Tetragonal MgLi2SnSe4 from first principles

MgLi2SnSe4 was derived from MgAg2SnSe4 (I-4) by replacing Ag by Li.

Our DFT code relaxed the cell in r2SCAN, with our DFT code's soft PAW datasets, plane waves to 500 eV, Gaussian smearing of 0.02 eV. A copy was also relaxed with the hybrid HSE06 (our DFT code) and PBEsol (GPAW).

Computing times, on virtual CPUs of a shared AMD EPYC server
Method | k-points | One run
r2SCAN (our DFT code) | 6×6×6 | 94 s on 1 CPU
r2SCAN (VASP) | 6×6×6 | not given
PBEsol (GPAW) | 6×6×6 | not given
r2SCAN+SOC (our DFT code) | 6×6×6 | 2.4 min on 4 CPUs
TASK (VASP) | 6×6×6 | not given
MN15 (VASP) | 3×3×3 | not given
HSE06 (our DFT code) | 3×3×3 | 61 s on 1 CPU
One run is the wall time to compute the 8-atom cell from scratch, at fixed geometry with those k-points, plus any analysis of its bands, orbitals and charges, which differs between methods. Semilocal runs correct the energies, forces and stresses of HSE06 (our DFT code) for a coarse k-mesh, and a single run's time leaves them out.

The HSE06 k-mesh is coarse, which can put its gap about 0.1 eV off.

The crystal is tetragonal (I-4). Its primitive cell in extended XYZ format, in Å:
8
Lattice="-2.9908 2.9908 5.7759 2.9908 -2.9908 5.7759 2.9908 2.9908 -5.7759" pbc="T T T"
Mg 0 0 5.776
Se 1.53 -1.487 7.208
Se 1.504 1.46 -1.432
Se 1.46 4.478 1.432
Se 1.487 1.53 4.344
Li 0 0 0
Li 2.991 0 2.888
Sn 0 2.991 2.888

Li has 4 Se at 2.54 to 2.59 Å; Mg has 4 Se at 2.57 Å; Sn has 4 Se at 2.54 Å.

Property | r2SCAN | HSE06 | PBEsol
Band gap (eV) | 2.30 | 2.82 | 1.78
Formation energy (eV/atom) | −1.105 | −1.071 | −0.914
Volume per atom (Å³) | 25.83 | 25.85 | 25.56
Harmonic-mean electron mass (m_e) | 0.347 | 0.317 | 0.277
Harmonic-mean hole mass (m_e) | 0.60 | 0.60 | 0.51

In r2SCAN the gap is direct; the valence edge is mainly Se p; the conduction edge is mainly Se p and Sn s. MN15 typically makes a semiconductor's gap 1.1 eV too wide. The hybrid MN15 in the program VASP disagrees on the band gap, giving 3.99 eV.

A sample of this composition has been made, with a cell that fits Pmn21 (Gao et al., 2021).

At 0 K, the machine-learned potential PET-MAD-S 1.6 finds no imaginary vibration in a supercell of 64 atoms.